Relaxed structures: TiGeO4

The amount of N in TiGeO4 was varied, by putting it in place of one O atom (next to 3 Ge) in cells of 48, 24 and 12 atoms. In each cell the atoms and the lattice relaxed.

TiGeO4 (Pmmm), relaxed in AM05 (VASP):
{"group": "Pmmm", "cell": {"a": 2.913, "b": 6.426, "c": 6.434}, "sites": [["Ge", "1c", 0, 0, 0.5], ["Ge", "1h", 0.5, 0.5, 0.5], ["O", "2m", 0, 0.1951, 0], ["O", "2n", 0, 0.3064, 0.5], ["O", "2s", 0.5, 0, 0.3091], ["O", "2t", 0.5, 0.5, 0.1989], ["Ti", "1b", 0.5, 0, 0], ["Ti", "1e", 0, 0.5, 0]]}

TiGeO4 (Pmmm), relaxed in r2SCAN+D3(BJ) (our DFT code):
{"group": "Pmmm", "cell": {"a": 2.898, "b": 6.373, "c": 6.376}, "sites": [["Ge", "1c", 0, 0, 0.5], ["Ge", "1h", 0.5, 0.5, 0.5], ["O", "2m", 0, 0.1956, 0], ["O", "2n", 0, 0.3063, 0.5], ["O", "2s", 0.5, 0, 0.3105], ["O", "2t", 0.5, 0.5, 0.2012], ["Ti", "1b", 0.5, 0, 0], ["Ti", "1e", 0, 0.5, 0]]}

TiGeO4 (Pmmm), relaxed in HSEsol (our DFT code):
{"group": "Pmmm", "cell": {"a": 2.88, "b": 6.328, "c": 6.332}, "sites": [["Ge", "1c", 0, 0, 0.5], ["Ge", "1h", 0.5, 0.5, 0.5], ["O", "2m", 0, 0.1952, 0], ["O", "2n", 0, 0.3065, 0.5], ["O", "2s", 0.5, 0, 0.3104], ["O", "2t", 0.5, 0.5, 0.2003], ["Ti", "1b", 0.5, 0, 0], ["Ti", "1e", 0, 0.5, 0]]}

N substituting for O (next to 3 Ge) in TiGeO4 (Pmmm), 3.12% N, spin-polarized, relaxed in HSE06 (our DFT code):
{"group": "Fmm2", "cell": {"a": 11.6, "b": 12.771, "c": 12.777}, "sites": [["Ge", "4a", 0, 0, 0.2504], ["Ge", "4a", 0, 0, 0.7527], ["Ge", "8d", 0.1249, 0, 0.0007], ["Ge", "8d", 0.1264, 0, 0.4979], ["Ge", "8d", 0.2498, 0, 0.2489], ["N", "4a", 0, 0, 0.5974], ["O", "4a", 0, 0, 0.0965], ["O", "4a", 0, 0, 0.4006], ["O", "4a", 0, 0, 0.9041], ["O", "8b", 0.25, 0.25, 0.1525], ["O", "8b", 0.25, 0.25, 0.3476], ["O", "8c", 0, 0.2493, 0.6526], ["O", "8c", 0, 0.2499, 0.8473], ["O", "8d", 0.2485, 0, 0.0961], ["O", "8d", 0.2497, 0, 0.9035], ["O", "16e", 0.1246, 0.1506, 0.4998], ["O", "16e", 0.125, 0.1501, 0.9999], ["O", "16e", 0.1252, 0.0948, 0.2495], ["O", "16e", 0.1259, 0.0949, 0.7512], ["Ti", "8b", 0.25, 0.25, 0.0004], ["Ti", "8c", 0, 0.2491, 0.0001], ["Ti", "16e", 0.1251, 0.2499, 0.2503]]}

N substituting for O (next to 3 Ge) in TiGeO4 (Pmmm), 3.12% N, spin-polarized, relaxed in PBEsol (our DFT code):
{"group": "Fmm2", "cell": {"a": 11.625, "b": 12.828, "c": 12.814}, "sites": [["Ge", "4a", 0, 0, 0.2496], ["Ge", "4a", 0, 0, 0.7483], ["Ge", "8d", 0.1249, 0, 0.4994], ["Ge", "8d", 0.126, 0, 0.0012], ["Ge", "8d", 0.2497, 0, 0.251], ["N", "4a", 0, 0, 0.9022], ["O", "4a", 0, 0, 0.0993], ["O", "4a", 0, 0, 0.4033], ["O", "4a", 0, 0, 0.5963], ["O", "8b", 0.25, 0.25, 0.1521], ["O", "8b", 0.25, 0.25, 0.3476], ["O", "8c", 0, 0.2497, 0.8475], ["O", "8c", 0, 0.2497, 0.6524], ["O", "8d", 0.2485, 0, 0.4035], ["O", "8d", 0.2498, 0, 0.5966], ["O", "16e", 0.1245, 0.1506, 0.0001], ["O", "16e", 0.1251, 0.1501, 0.5], ["O", "16e", 0.1251, 0.0953, 0.2504], ["O", "16e", 0.1259, 0.0954, 0.749], ["Ti", "8b", 0.25, 0.25, 0], ["Ti", "8c", 0, 0.2489, 0.5003], ["Ti", "16e", 0.1251, 0.2497, 0.25]]}

N substituting for O (next to 3 Ge) in TiGeO4 (Pmmm), 3.12% N, spin-polarized, relaxed in r2SCAN (our DFT code):
{"group": "Fmm2", "cell": {"a": 11.631, "b": 12.802, "c": 12.803}, "sites": [["Ge", "4a", 0, 0, 0.2503], ["Ge", "4a", 0, 0, 0.7526], ["Ge", "8d", 0.1249, 0, 0.0008], ["Ge", "8d", 0.1263, 0, 0.4981], ["Ge", "8d", 0.2498, 0, 0.2489], ["N", "4a", 0, 0, 0.5977], ["O", "4a", 0, 0, 0.0967], ["O", "4a", 0, 0, 0.4004], ["O", "4a", 0, 0, 0.9039], ["O", "8b", 0.25, 0.25, 0.1522], ["O", "8b", 0.25, 0.25, 0.3479], ["O", "8c", 0, 0.2494, 0.6523], ["O", "8c", 0, 0.2499, 0.8476], ["O", "8d", 0.2485, 0, 0.0964], ["O", "8d", 0.2497, 0, 0.9033], ["O", "16e", 0.1246, 0.15, 0.4999], ["O", "16e", 0.125, 0.1495, 0.9999], ["O", "16e", 0.1252, 0.0948, 0.2495], ["O", "16e", 0.1259, 0.095, 0.7512], ["Ti", "8b", 0.25, 0.25, 0.0002], ["Ti", "8c", 0, 0.249, 0], ["Ti", "16e", 0.1251, 0.2498, 0.2502]]}

N substituting for O (next to 3 Ge) in TiGeO4 (Pmmm), 3.12% N, spin-polarized, relaxed in r2SCAN+D3(BJ) (our DFT code):
{"group": "Fmm2", "cell": {"a": 11.613, "b": 12.764, "c": 12.765}, "sites": [["Ge", "4a", 0, 0, 0.2503], ["Ge", "4a", 0, 0, 0.7527], ["Ge", "8d", 0.125, 0, 0.0008], ["Ge", "8d", 0.1263, 0, 0.4982], ["Ge", "8d", 0.2498, 0, 0.249], ["N", "4a", 0, 0, 0.5978], ["O", "4a", 0, 0, 0.0969], ["O", "4a", 0, 0, 0.4003], ["O", "4a", 0, 0, 0.9038], ["O", "8b", 0.25, 0.25, 0.1522], ["O", "8b", 0.25, 0.25, 0.348], ["O", "8c", 0, 0.2494, 0.6522], ["O", "8c", 0, 0.2499, 0.8477], ["O", "8d", 0.2486, 0, 0.0966], ["O", "8d", 0.2497, 0, 0.9031], ["O", "16e", 0.1246, 0.1499, 0.4999], ["O", "16e", 0.125, 0.1494, 0.9999], ["O", "16e", 0.1252, 0.0949, 0.2495], ["O", "16e", 0.1259, 0.0951, 0.7512], ["Ti", "8b", 0.25, 0.25, 0.0001], ["Ti", "8c", 0, 0.249, 0.9998], ["Ti", "16e", 0.1251, 0.2498, 0.2501]]}

N substituting for O (next to 3 Ge) in TiGeO4 (Pmmm), 3.12% N, spin-polarized, relaxed in HSEsol (our DFT code):
{"group": "Fmm2", "cell": {"a": 11.539, "b": 12.674, "c": 12.678}, "sites": [["Ge", "4a", 0, 0, 0.2502], ["Ge", "4a", 0, 0, 0.753], ["Ge", "8d", 0.125, 0, 0.0008], ["Ge", "8d", 0.1264, 0, 0.498], ["Ge", "8d", 0.2498, 0, 0.2489], ["N", "4a", 0, 0, 0.5978], ["O", "4a", 0, 0, 0.0967], ["O", "4a", 0, 0, 0.4004], ["O", "4a", 0, 0, 0.904], ["O", "8b", 0.25, 0.25, 0.1523], ["O", "8b", 0.25, 0.25, 0.3478], ["O", "8c", 0, 0.2494, 0.6524], ["O", "8c", 0, 0.2499, 0.8475], ["O", "8d", 0.2486, 0, 0.0965], ["O", "8d", 0.2497, 0, 0.9032], ["O", "16e", 0.1246, 0.1503, 0.4999], ["O", "16e", 0.125, 0.1498, 0.9999], ["O", "16e", 0.1252, 0.0949, 0.2495], ["O", "16e", 0.1258, 0.0951, 0.7512], ["Ti", "8b", 0.25, 0.25, 0.0002], ["Ti", "8c", 0, 0.249, 0.9999], ["Ti", "16e", 0.1251, 0.2499, 0.2502]]}

N substituting for O (next to 3 Ge) in TiGeO4 (Pmmm), 6.25% N, spin-polarized, relaxed in HSE06 (our DFT code):
{"group": "Cmm2", "cell": {"a": 5.812, "b": 12.779, "c": 6.398}, "sites": [["Ge", "2a", 0, 0, 0.9941], ["Ge", "2b", 0, 0.5, 0.0047], ["Ge", "4d", 0.2474, 0.5, 0.5026], ["N", "2a", 0, 0, 0.3046], ["O", "2a", 0, 0, 0.6971], ["O", "2b", 0, 0.5, 0.3084], ["O", "2b", 0, 0.5, 0.6929], ["O", "4e", 0, 0.2494, 0.1949], ["O", "4e", 0, 0.2496, 0.8049], ["O", "8f", 0.2478, 0.405, 0.9986], ["O", "8f", 0.2487, 0.1505, 0.5003], ["Ti", "4c", 0.25, 0.25, 0.9992], ["Ti", "4e", 0, 0.2524, 0.4998]]}

N substituting for O (next to 3 Ge) in TiGeO4 (Pmmm), 6.25% N, spin-polarized, relaxed in PBEsol (our DFT code):
{"group": "Cmm2", "cell": {"a": 5.825, "b": 12.837, "c": 6.41}, "sites": [["Ge", "2a", 0, 0, 0.9965], ["Ge", "2b", 0, 0.5, 0.0041], ["Ge", "4d", 0.2484, 0.5, 0.5016], ["N", "2a", 0, 0, 0.3043], ["O", "2a", 0, 0, 0.6982], ["O", "2b", 0, 0.5, 0.3079], ["O", "2b", 0, 0.5, 0.6935], ["O", "4e", 0, 0.2497, 0.1951], ["O", "4e", 0, 0.2499, 0.8043], ["O", "8f", 0.2479, 0.4044, 0.9991], ["O", "8f", 0.2482, 0.1506, 0.5003], ["Ti", "4c", 0.25, 0.25, 0.9989], ["Ti", "4e", 0, 0.252, 0.4991]]}

N substituting for O (next to 3 Ge) in TiGeO4 (Pmmm), 6.25% N, spin-polarized, relaxed in r2SCAN (our DFT code):
{"group": "Cmm2", "cell": {"a": 5.828, "b": 12.81, "c": 6.41}, "sites": [["Ge", "2a", 0, 0, 0.9956], ["Ge", "2b", 0, 0.5, 0.0052], ["Ge", "4d", 0.2477, 0, 0.4976], ["N", "2b", 0, 0.5, 0.6956], ["O", "2a", 0, 0, 0.3065], ["O", "2a", 0, 0, 0.692], ["O", "2b", 0, 0.5, 0.3021], ["O", "4e", 0, 0.2503, 0.1957], ["O", "4e", 0, 0.2506, 0.8045], ["O", "8f", 0.2477, 0.0951, 0.0014], ["O", "8f", 0.2485, 0.3501, 0.4996], ["Ti", "4c", 0.25, 0.25, 0.0011], ["Ti", "4e", 0, 0.2477, 0.5007]]}

N substituting for O (next to 3 Ge) in TiGeO4 (Pmmm), 6.25% N, spin-polarized, relaxed in r2SCAN+D3(BJ) (our DFT code):
{"group": "Cmm2", "cell": {"a": 5.819, "b": 12.772, "c": 6.391}, "sites": [["Ge", "2a", 0, 0, 0.9947], ["Ge", "2b", 0, 0.5, 0.0042], ["Ge", "4d", 0.2478, 0.5, 0.5022], ["N", "2a", 0, 0, 0.304], ["O", "2a", 0, 0, 0.6981], ["O", "2b", 0, 0.5, 0.3077], ["O", "2b", 0, 0.5, 0.6938], ["O", "4e", 0, 0.2495, 0.1957], ["O", "4e", 0, 0.2496, 0.8041], ["O", "8f", 0.2478, 0.4048, 0.9986], ["O", "8f", 0.2484, 0.1498, 0.5003], ["Ti", "4c", 0.25, 0.25, 0.9992], ["Ti", "4e", 0, 0.2524, 0.4996]]}

N substituting for O (next to 3 Ge) in TiGeO4 (Pmmm), 6.25% N, spin-polarized, relaxed in HSEsol (our DFT code):
{"group": "Cmm2", "cell": {"a": 5.782, "b": 12.681, "c": 6.348}, "sites": [["Ge", "2a", 0, 0, 0.9943], ["Ge", "2b", 0, 0.5, 0.004], ["Ge", "4d", 0.2475, 0.5, 0.5024], ["N", "2a", 0, 0, 0.3039], ["O", "2a", 0, 0, 0.6975], ["O", "2b", 0, 0.5, 0.3079], ["O", "2b", 0, 0.5, 0.6937], ["O", "4e", 0, 0.2494, 0.1954], ["O", "4e", 0, 0.2496, 0.8045], ["O", "8f", 0.2478, 0.4048, 0.9984], ["O", "8f", 0.2485, 0.1502, 0.5003], ["Ti", "4c", 0.25, 0.25, 0.9995], ["Ti", "4e", 0, 0.252, 0.5002]]}

N substituting for O (next to 3 Ge) in TiGeO4 (Pmmm), 12.5% N, spin-polarized, relaxed in HSE06 (our DFT code):
12
Lattice="2.9194 0 0 0 6.4143 0 0 0 6.3945" pbc="T T T"
O 0 1.251 0
Ti 0 3.215 0
O 0 5.16 0
Ti 1.46 6.412 0
O 1.46 3.209 1.269
O 1.46 6.394 1.975
N 0 1.963 3.197
Ge 1.46 3.236 3.197
O 0 4.475 3.197
Ge 0 6.396 3.197
O 1.46 6.394 4.419
O 1.46 3.209 5.125

N substituting for O (next to 3 Ge) in TiGeO4 (Pmmm), 12.5% N, spin-polarized, relaxed in PBEsol (our DFT code):
12
Lattice="2.9268 0 0 0 6.4173 0 0 0 6.4265" pbc="T T T"
O 0 1.252 0
Ti 0 3.199 0
O 0 5.158 0
Ti 1.463 6.405 0
O 1.463 3.211 1.275
O 1.463 6.406 1.977
N 0 1.964 3.213
Ge 1.463 3.228 3.213
O 0 4.485 3.213
Ge 0 6.414 3.213
O 1.463 6.406 4.45
O 1.463 3.211 5.152

N substituting for O (next to 3 Ge) in TiGeO4 (Pmmm), 12.5% N, spin-polarized, relaxed in r2SCAN (our DFT code):
12
Lattice="2.9277 0 0 0 6.4237 0 0 0 6.4115" pbc="T T T"
O 0 1.257 0
Ti 0 3.214 0
O 0 5.164 0
Ti 1.464 6.418 0
O 1.464 3.215 1.28
O 1.464 6.405 1.979
N 0 1.965 3.206
Ge 1.464 3.238 3.206
O 0 4.486 3.206
Ge 0 6.409 3.206
O 1.464 6.405 4.432
O 1.464 3.215 5.132

N substituting for O (next to 3 Ge) in TiGeO4 (Pmmm), 12.5% N, spin-polarized, relaxed in AM05 (VASP):
12
Lattice="2.9383 0 0 0 6.444 0 0 0 6.4561" pbc="T T T"
O 0 1.256 0
Ti 0 3.209 0
O 0 5.181 0
Ti 1.469 6.429 0
O 1.469 3.226 1.275
O 1.469 6.433 1.982
N 0 1.972 3.228
Ge 1.469 3.241 3.228
O 0 4.504 3.228
Ge 0 6.442 3.228
O 1.469 6.433 4.474
O 1.469 3.226 5.181

N substituting for O (next to 3 Ge) in TiGeO4 (Pmmm), 12.5% N, spin-polarized, relaxed in r2SCAN+D3(BJ) (our DFT code):
12
Lattice="2.9227 0 0 0 6.4051 0 0 0 6.3929" pbc="T T T"
O 0 1.254 0
Ti 0 3.206 0
O 0 5.148 0
Ti 1.461 6.4 0
O 1.461 3.205 1.278
O 1.461 6.386 1.972
N 0 1.957 3.196
Ge 1.461 3.228 3.196
O 0 4.474 3.196
Ge 0 6.39 3.196
O 1.461 6.386 4.42
O 1.461 3.205 5.115

N substituting for O (next to 3 Ge) in TiGeO4 (Pmmm), 12.5% N, spin-polarized, relaxed in HSEsol (our DFT code):
12
Lattice="2.9039 0 0 0 6.3653 0 0 0 6.3466" pbc="T T T"
O 0 1.244 0
Ti 0 3.188 0
O 0 5.119 0
Ti 1.452 6.361 0
O 1.452 3.185 1.263
O 1.452 6.345 1.958
N 0 1.946 3.173
Ge 1.452 3.212 3.173
O 0 4.444 3.173
Ge 0 6.348 3.173
O 1.452 6.345 4.389
O 1.452 3.185 5.083
